Relaxed structures: HfTaC2

In HfTaC2, every Ta atom was replaced by Ti or Nb. Each began in the structure of HfTaC2, and the atoms and the lattice relaxed within its symmetry.

HfTaC2 (P4/mmm), relaxed in LDA (ABINIT):
{"group": "P4/mmm", "cell": {"a": 3.168, "c": 4.471}, "sites": [["C", "1b", 0, 0, 0.5], ["C", "1c", 0.5, 0.5, 0], ["Hf", "1a", 0, 0, 0], ["Ta", "1d", 0.5, 0.5, 0.5]]}

HfTiC2 (P4/mmm), relaxed in PBEsol (VASP):
{"group": "P4/mmm", "cell": {"a": 3.164, "c": 4.459}, "sites": [["C", "1b", 0, 0, 0.5], ["C", "1c", 0.5, 0.5, 0], ["Hf", "1a", 0, 0, 0], ["Ti", "1d", 0.5, 0.5, 0.5]]}

HfTiC2 (P4/mmm), relaxed in LDA (ABINIT):
{"group": "P4/mmm", "cell": {"a": 3.136, "c": 4.42}, "sites": [["C", "1b", 0, 0, 0.5], ["C", "1c", 0.5, 0.5, 0], ["Hf", "1a", 0, 0, 0], ["Ti", "1d", 0.5, 0.5, 0.5]]}

HfNbC2 (P4/mmm), relaxed in PBEsol (VASP):
{"group": "P4/mmm", "cell": {"a": 3.2, "c": 4.514}, "sites": [["C", "1b", 0, 0, 0.5], ["C", "1c", 0.5, 0.5, 0], ["Hf", "1a", 0, 0, 0], ["Nb", "1d", 0.5, 0.5, 0.5]]}

HfNbC2 (P4/mmm), relaxed in LDA (ABINIT):
{"group": "P4/mmm", "cell": {"a": 3.178, "c": 4.484}, "sites": [["C", "1b", 0, 0, 0.5], ["C", "1c", 0.5, 0.5, 0], ["Hf", "1a", 0, 0, 0], ["Nb", "1d", 0.5, 0.5, 0.5]]}
